Relaxed structures: CdSnPSb

In CdSnPSb, one Sn atom in 8 was replaced by Al, Si or Ga. All runs used one cell of 32 atoms, in which the atoms and the lattice relaxed.

CdSnPSb (I212121), relaxed in r2SCAN+rVV10:
{"group": "I2_12_12_1", "cell": {"a": 6.137, "b": 6.272, "c": 12.259}, "sites": [["Cd", "4c", 0, 0.25, 0.3966], ["P", "4b", 0.25, 0.0162, 0], ["Sb", "4a", 0.2359, 0.5, 0.25], ["Sn", "4c", 0, 0.25, 0.8826]]}

CdSnPSb (I212121), relaxed in HSE12+SOC:
{"group": "I2_12_12_1", "cell": {"a": 6.152, "b": 6.272, "c": 12.299}, "sites": [["Cd", "4c", 0, 0.25, 0.3946], ["P", "4b", 0.25, 0.0171, 0], ["Sb", "4a", 0.2403, 0.5, 0.25], ["Sn", "4c", 0, 0.25, 0.8836]]}

Al substituting for Sn in CdSnPSb (I212121), 1 in 8, relaxed in r2SCAN:
32
Lattice="-6.1327 -6.2448 0 -6.0935 6.2064 0 -6.1131 -0.0192 -12.3888" pbc="T T T"
P -13.756 -3.226 -12.363
P -10.706 0.037 -12.363
P -16.781 0.105 -12.315
P -13.774 2.912 -12.315
Al -15.278 1.508 -11.092
Cd -12.212 4.631 -11.132
Cd -12.231 -1.595 -10.983
Sn -9.165 1.528 -10.945
Sb -10.66 -3.272 -9.361
Sb -13.802 0.082 -9.361
Sb -7.554 -0.029 -9.288
Sb -10.776 3.085 -9.288
Sn -9.188 -1.615 -7.671
Sn -9.142 4.67 -7.671
Cd -12.234 1.472 -7.526
Cd -6.095 1.584 -7.526
P -7.643 -3.057 -6.204
P -10.698 -0.142 -6.204
P -4.593 -0.094 -6.204
P -7.631 3.197 -6.204
Cd -9.184 -4.698 -4.902
Cd -9.165 1.528 -4.924
Sn -6.118 -1.576 -4.762
Sn -12.231 -1.595 -4.742
Sb -10.623 -3.15 -3.069
Sb -7.731 -0.029 -3.091
Sb -1.613 -0.001 -3.069
Sb -10.599 3.084 -3.091
Sn -6.109 -4.687 -1.418
Sn -6.127 1.536 -1.418
Cd -9.204 -1.552 -1.248
Cd -3.032 -1.599 -1.248

Al substituting for Sn in CdSnPSb (I212121), 1 in 8, relaxed in PBEsol:
32
Lattice="-6.0762 -6.1901 0 -6.0396 6.1544 0 -6.0579 -0.0179 -12.357" pbc="T T T"
P -13.629 -3.175 -12.327
P -10.611 0.018 -12.327
P -16.636 0.091 -12.284
P -13.644 2.905 -12.284
Al -15.14 1.498 -11.062
Cd -12.102 4.593 -11.113
Cd -12.12 -1.579 -10.958
Sn -9.082 1.516 -10.911
Sb -10.584 -3.246 -9.344
Sb -7.455 -0.026 -9.264
Sb -13.657 0.088 -9.344
Sb -10.709 3.058 -9.264
Sn -9.104 -1.599 -7.659
Sn -9.06 4.632 -7.659
Cd -12.125 1.455 -7.492
Cd -6.039 1.577 -7.492
P -7.571 -3.047 -6.192
P -10.6 -0.123 -6.186
P -4.554 -0.075 -6.192
P -7.564 3.156 -6.186
Cd -9.101 -4.656 -4.909
Cd -9.082 1.516 -4.923
Sn -12.12 -1.579 -4.72
Sn -6.062 -1.561 -4.744
Sb -10.493 -3.122 -3.063
Sb -7.69 -0.028 -3.082
Sb -1.632 0 -3.063
Sb -10.474 3.061 -3.082
Sn -6.058 -4.643 -1.422
Sn -6.067 1.521 -1.422
Cd -3.004 -1.584 -1.228
Cd -9.121 -1.538 -1.228

Al substituting for Sn in CdSnPSb (I212121), 1 in 8, relaxed in r2SCAN+rVV10:
32
Lattice="-6.1003 -6.2213 0 -6.0576 6.1795 0 -6.0789 -0.0209 -12.3314" pbc="T T T"
P -13.679 -3.215 -12.304
P -10.648 0.032 -12.304
P -16.691 0.101 -12.258
P -13.693 2.895 -12.258
Cd -12.142 4.609 -11.09
Al -15.192 1.498 -11.041
Cd -12.163 -1.592 -10.934
Sn -9.113 1.519 -10.891
Sb -10.606 -3.264 -9.318
Sb -13.72 0.08 -9.318
Sb -7.502 -0.031 -9.244
Sb -10.724 3.069 -9.244
Sn -9.137 -1.61 -7.641
Sn -9.089 4.648 -7.641
Cd -12.165 1.461 -7.483
Cd -6.061 1.577 -7.483
P -7.6 -3.046 -6.176
P -10.639 -0.146 -6.174
P -4.569 -0.096 -6.176
P -7.588 3.183 -6.174
Cd -9.134 -4.682 -4.892
Cd -9.113 1.519 -4.911
Sn -12.163 -1.592 -4.713
Sn -6.084 -1.571 -4.735
Sb -10.553 -3.141 -3.054
Sb -7.698 -0.032 -3.076
Sb -1.615 -0.001 -3.054
Sb -10.528 3.069 -3.076
Sn -6.078 -4.668 -1.419
Sn -6.091 1.526 -1.419
Cd -3.014 -1.593 -1.233
Cd -9.154 -1.549 -1.233

Al substituting for Sn in CdSnPSb (I212121), 1 in 8, relaxed in HSE06:
32
Lattice="-6.1183 -6.2285 0 -6.0952 6.2061 0 -6.1067 -0.0112 -12.4034" pbc="T T T"
P -13.739 -3.212 -12.382
P -10.694 0.058 -12.382
P -16.767 0.127 -12.338
P -13.761 2.926 -12.338
Al -15.264 1.526 -11.11
Cd -12.205 4.64 -11.135
Cd -12.216 -1.577 -10.993
Sn -9.157 1.537 -10.961
Sb -10.633 -3.252 -9.368
Sb -13.8 0.099 -9.368
Sb -7.558 -0.02 -9.3
Sb -10.756 3.095 -9.3
Sn -9.176 -1.601 -7.668
Sn -9.139 4.675 -7.668
Cd -12.222 1.488 -7.539
Cd -6.093 1.587 -7.539
P -7.628 -3.035 -6.211
P -10.689 -0.134 -6.211
P -4.591 -0.096 -6.211
P -7.626 3.208 -6.211
Cd -9.169 -4.68 -4.901
Cd -9.157 1.537 -4.918
Sn -6.11 -1.566 -4.762
Sn -12.216 -1.577 -4.743
Sb -10.617 -3.134 -3.078
Sb -7.71 -0.014 -3.097
Sb -1.602 0.003 -3.078
Sb -10.605 3.089 -3.097
Sn -6.099 -4.676 -1.415
Sn -6.121 1.545 -1.415
Cd -3.029 -1.594 -1.262
Cd -9.19 -1.537 -1.262

Si substituting for Sn in CdSnPSb (I212121), 1 in 8, relaxed in r2SCAN:
32
Lattice="-6.1333 -6.2693 0 -6.147 6.2826 0 -6.1401 0.0067 -12.1859" pbc="T T T"
P -16.767 0.237 -12.048
P -13.937 2.935 -12.048
Cd -12.279 -1.556 -10.863
Cd -12.285 4.72 -10.877
Si -15.352 1.586 -10.821
Sn -9.212 1.579 -10.785
Sb -10.703 -3.251 -9.294
Sb -13.854 0.14 -9.294
Sb -7.608 0.022 -9.13
Sb -10.815 3.136 -9.13
Sn -9.217 -1.624 -7.566
Sn -9.207 4.782 -7.566
Cd -12.345 1.561 -7.4
Cd -6.079 1.597 -7.4
P -10.774 -0.123 -6.166
P -7.65 3.281 -6.166
P -7.692 -3.054 -6.073
P -4.585 -0.07 -6.073
Cd -9.212 1.579 -4.945
Cd -9.205 -4.697 -4.708
Sn -12.279 -1.556 -4.664
Sn -6.138 -1.562 -4.675
Sb -7.794 0.014 -3.092
Sb -10.63 3.144 -3.092
Sb -10.707 -3.104 -2.955
Sb -1.57 -0.02 -2.955
Sn -6.06 -4.674 -1.382
Sn -6.217 1.549 -1.382
Cd -3.072 -1.622 -1.211
Cd -9.205 -1.503 -1.211
P -7.657 -3.217 -0.002
P -4.62 0.092 -0.002

Si substituting for Sn in CdSnPSb (I212121), 1 in 8, relaxed in PBEsol:
32
Lattice="-6.0653 -6.217 0 -6.0883 6.2396 0 -6.0768 0.0113 -12.1576" pbc="T T T"
P -16.602 0.232 -12.021
P -13.788 2.939 -12.021
Cd -12.162 4.694 -10.874
Cd -12.151 -1.535 -10.849
Si -15.195 1.585 -10.79
Sn -9.118 1.574 -10.751
Sb -10.618 -3.223 -9.274
Sb -13.684 0.154 -9.274
Sb -7.499 0.027 -9.109
Sb -10.737 3.121 -9.109
Sn -9.121 -1.606 -7.553
Sn -9.115 4.754 -7.553
Cd -12.219 1.558 -7.365
Cd -6.017 1.59 -7.365
P -10.665 -0.099 -6.153
P -7.571 3.247 -6.153
P -7.61 -3.042 -6.057
P -4.537 -0.049 -6.057
Cd -9.118 1.574 -4.953
Cd -9.107 -4.654 -4.711
Sn -6.074 -1.546 -4.654
Sn -12.151 -1.535 -4.642
Sb -7.746 0.022 -3.088
Sb -10.49 3.126 -3.088
Sb -10.562 -3.07 -2.947
Sb -1.586 -0.021 -2.947
Sn -5.997 -4.632 -1.388
Sn -6.151 1.54 -1.388
Cd -3.037 -1.613 -1.19
Cd -9.111 -1.478 -1.19
P -7.578 -3.167 -0.003
P -4.57 0.075 -0.003

Si substituting for Sn in CdSnPSb (I212121), 1 in 8, relaxed in r2SCAN+rVV10:
32
Lattice="-6.0981 -6.2431 0 -6.113 6.2577 0 -6.1055 0.0073 -12.1267" pbc="T T T"
P -16.675 0.237 -11.989
P -13.857 2.925 -11.989
Cd -12.209 -1.548 -10.814
Si -15.266 1.581 -10.764
Cd -12.217 4.702 -10.841
Sn -9.16 1.574 -10.727
Sb -10.651 -3.239 -9.247
Sb -13.768 0.143 -9.247
Sb -7.555 0.021 -9.086
Sb -10.765 3.126 -9.086
Sn -9.163 -1.618 -7.533
Sn -9.157 4.765 -7.533
Cd -12.277 1.557 -7.354
Cd -6.043 1.59 -7.354
P -10.715 -0.124 -6.14
P -7.605 3.271 -6.14
P -7.649 -3.042 -6.04
P -4.558 -0.069 -6.04
Cd -9.16 1.574 -4.941
Cd -9.153 -4.677 -4.687
Sn -6.104 -1.555 -4.645
Sn -12.209 -1.548 -4.635
Sb -7.764 0.015 -3.081
Sb -10.556 3.132 -3.081
Sb -10.64 -3.09 -2.937
Sb -1.568 -0.02 -2.937
Sn -6.022 -4.652 -1.382
Sn -6.186 1.541 -1.382
Cd -3.054 -1.616 -1.194
Cd -9.153 -1.495 -1.194
P -7.613 -3.202 -0.003
P -4.595 0.091 -0.003

Si substituting for Sn in CdSnPSb (I212121), 1 in 8, relaxed in HSE06:
32
Lattice="-6.126 -6.2605 0 -6.1413 6.2754 0 -6.1336 0.0074 -12.191" pbc="T T T"
P -16.752 0.241 -12.057
P -13.92 2.931 -12.057
Cd -12.265 -1.552 -10.859
Cd -12.273 4.716 -10.865
Si -15.336 1.586 -10.826
Sn -9.202 1.578 -10.793
Sb -10.681 -3.243 -9.295
Sb -13.85 0.138 -9.295
Sb -7.613 0.024 -9.134
Sb -10.791 3.133 -9.134
Sn -9.206 -1.62 -7.563
Sn -9.198 4.776 -7.563
Cd -12.332 1.562 -7.415
Cd -6.073 1.594 -7.415
P -10.763 -0.127 -6.168
P -7.642 3.283 -6.168
P -7.682 -3.044 -6.076
P -4.581 -0.075 -6.076
Cd -9.202 1.578 -4.935
Cd -9.195 -4.69 -4.702
Sn -12.265 -1.552 -4.669
Sn -6.132 -1.56 -4.681
Sb -7.771 0.017 -3.092
Sb -10.634 3.139 -3.092
Sb -1.557 -0.02 -2.959
Sb -4.58 3.162 -2.959
Sn -6.055 -4.669 -1.378
Sn -6.209 1.55 -1.378
Cd -3.07 -1.619 -1.226
Cd -9.194 -1.5 -1.226
P -7.649 -3.217 -0.002
P -4.614 0.098 -0.002

Si substituting for Sn in CdSnPSb (I212121), 1 in 8, relaxed in HSE12+SOC:
32
Lattice="-6.1131 -6.2425 0 -6.1282 6.2572 0 -6.1207 0.0074 -12.1658" pbc="T T T"
P -16.717 0.239 -12.034
P -13.89 2.923 -12.034
Cd -12.239 -1.548 -10.835
Si -15.304 1.581 -10.803
Sn -9.183 1.574 -10.771
Cd -12.247 4.702 -10.842
Sb -10.655 -3.231 -9.273
Sb -13.824 0.136 -9.273
Sb -7.601 0.022 -9.115
Sb -10.765 3.125 -9.115
Sn -9.187 -1.614 -7.544
Sn -9.179 4.761 -7.544
Cd -12.305 1.557 -7.403
Cd -6.061 1.59 -7.403
P -10.739 -0.127 -6.154
P -7.626 3.274 -6.154
P -7.666 -3.034 -6.064
P -4.572 -0.076 -6.064
Cd -9.183 1.574 -4.92
Cd -9.175 -4.676 -4.691
Sn -6.119 -1.555 -4.673
Sn -12.239 -1.548 -4.66
Sb -7.749 0.017 -3.085
Sb -10.617 3.13 -3.085
Sb -1.55 -0.019 -2.954
Sb -4.575 3.152 -2.954
Sn -6.042 -4.656 -1.373
Sn -6.195 1.545 -1.373
Cd -3.063 -1.614 -1.227
Cd -9.174 -1.497 -1.227
P -7.633 -3.209 -0.002
P -4.604 0.099 -0.002

Ga substituting for Sn in CdSnPSb (I212121), 1 in 8, relaxed in r2SCAN:
32
Lattice="-6.123 -6.2388 0 -6.1024 6.2188 0 -6.1127 -0.01 -12.3779" pbc="T T T"
P -13.749 -3.213 -12.359
P -10.707 0.058 -12.359
P -16.764 0.127 -12.3
P -13.794 2.937 -12.3
Cd -12.218 4.652 -11.123
Cd -12.228 -1.577 -10.989
Ga -15.279 1.532 -11.042
Sn -9.166 1.542 -10.933
Sb -10.667 -3.249 -9.366
Sb -13.789 0.094 -9.366
Sb -7.555 -0.021 -9.282
Sb -10.778 3.105 -9.282
Sn -9.19 -1.605 -7.663
Sn -9.143 4.69 -7.663
Cd -12.243 1.497 -7.52
Cd -6.09 1.588 -7.52
P -7.642 -3.046 -6.198
P -10.703 -0.124 -6.205
P -4.589 -0.089 -6.198
P -7.63 3.209 -6.205
Cd -9.177 -4.687 -4.888
Cd -9.166 1.542 -4.926
Sn -6.115 -1.567 -4.755
Sn -12.228 -1.577 -4.736
Sb -10.623 -3.134 -3.063
Sb -7.732 -0.015 -3.094
Sb -1.607 0 -3.063
Sb -10.601 3.099 -3.094
Sn -6.09 -4.686 -1.409
Sn -6.141 1.551 -1.409
Cd -3.035 -1.596 -1.247
Cd -9.195 -1.539 -1.247

Ga substituting for Sn in CdSnPSb (I212121), 1 in 8, relaxed in PBEsol:
32
Lattice="-6.0696 -6.1874 0 -6.0421 6.1605 0 -6.0559 -0.0134 -12.354" pbc="T T T"
P -13.62 -3.172 -12.33
P -10.61 0.031 -12.33
P -16.611 0.101 -12.277
P -13.662 2.919 -12.277
Cd -12.101 4.604 -11.117
Cd -12.115 -1.57 -10.973
Ga -15.136 1.51 -11.024
Sn -9.08 1.523 -10.907
Sb -10.59 -3.235 -9.349
Sb -7.453 -0.025 -9.263
Sb -13.64 0.094 -9.349
Sb -10.707 3.072 -9.263
Sn -9.104 -1.597 -7.657
Sn -9.057 4.643 -7.657
Cd -12.126 1.473 -7.49
Cd -6.035 1.574 -7.49
P -7.571 -3.041 -6.188
P -10.601 -0.114 -6.191
P -4.548 -0.072 -6.188
P -7.56 3.161 -6.191
Cd -9.094 -4.651 -4.897
Cd -9.08 1.523 -4.929
Sn -12.115 -1.57 -4.72
Sn -6.059 -1.557 -4.741
Sb -10.496 -3.115 -3.057
Sb -7.69 -0.021 -3.086
Sb -1.623 0.001 -3.057
Sb -10.471 3.068 -3.086
Sn -6.038 -4.645 -1.415
Sn -6.08 1.531 -1.415
Cd -3.008 -1.579 -1.231
Cd -9.111 -1.535 -1.231

Ga substituting for Sn in CdSnPSb (I212121), 1 in 8, relaxed in r2SCAN+rVV10:
32
Lattice="-6.0854 -6.211 0 -6.0679 6.1939 0 -6.0767 -0.0085 -12.322" pbc="T T T"
P -13.666 -3.194 -12.303
P -10.645 0.059 -12.303
P -16.666 0.132 -12.243
P -13.713 2.927 -12.243
Cd -12.147 4.635 -11.082
Ga -15.19 1.529 -10.986
Cd -12.156 -1.568 -10.942
Sn -9.113 1.538 -10.88
Sb -10.61 -3.233 -9.327
Sb -13.701 0.098 -9.327
Sb -7.5 -0.019 -9.239
Sb -10.726 3.095 -9.239
Sn -9.136 -1.597 -7.634
Sn -9.09 4.673 -7.634
Cd -12.173 1.491 -7.478
Cd -6.053 1.584 -7.478
P -7.595 -3.031 -6.171
P -10.64 -0.123 -6.178
P -4.562 -0.087 -6.171
P -7.586 3.198 -6.178
Cd -9.122 -4.665 -4.874
Cd -9.113 1.538 -4.915
Sn -12.156 -1.568 -4.708
Sn -6.079 -1.559 -4.728
Sb -7.697 -0.013 -3.081
Sb -10.529 3.089 -3.081
Sb -10.55 -3.12 -3.048
Sb -1.608 0.001 -3.048
Sn -6.052 -4.663 -1.407
Sn -6.106 1.545 -1.407
Cd -3.016 -1.588 -1.232
Cd -9.141 -1.53 -1.232

Ga substituting for Sn in CdSnPSb (I212121), 1 in 8, relaxed in HSE06:
32
Lattice="-6.1112 -6.226 0 -6.0964 6.2116 0 -6.1038 -0.0072 -12.4087" pbc="T T T"
P -13.729 -3.208 -12.39
P -10.69 0.07 -12.39
P -16.747 0.131 -12.345
P -13.769 2.942 -12.345
Ga -15.258 1.537 -11.088
Cd -12.202 4.65 -11.141
Cd -12.209 -1.569 -11.014
Sn -9.154 1.544 -10.962
Sb -10.638 -3.24 -9.376
Sb -13.781 0.102 -9.376
Sb -7.554 -0.019 -9.307
Sb -10.753 3.106 -9.307
Sn -9.172 -1.596 -7.67
Sn -9.136 4.683 -7.67
Cd -12.218 1.503 -7.539
Cd -6.09 1.585 -7.539
P -7.625 -3.03 -6.213
P -10.686 -0.125 -6.216
P -4.586 -0.094 -6.213
P -7.622 3.213 -6.216
Cd -9.161 -4.675 -4.898
Cd -9.154 1.544 -4.923
Sn -6.106 -1.562 -4.762
Sn -12.209 -1.569 -4.745
Sb -10.613 -3.129 -3.078
Sb -7.707 -0.007 -3.101
Sb -1.598 0.005 -3.078
Sb -10.6 3.095 -3.101
Sn -6.084 -4.677 -1.411
Sn -6.127 1.553 -1.411
Cd -3.032 -1.588 -1.266
Cd -9.179 -1.536 -1.266
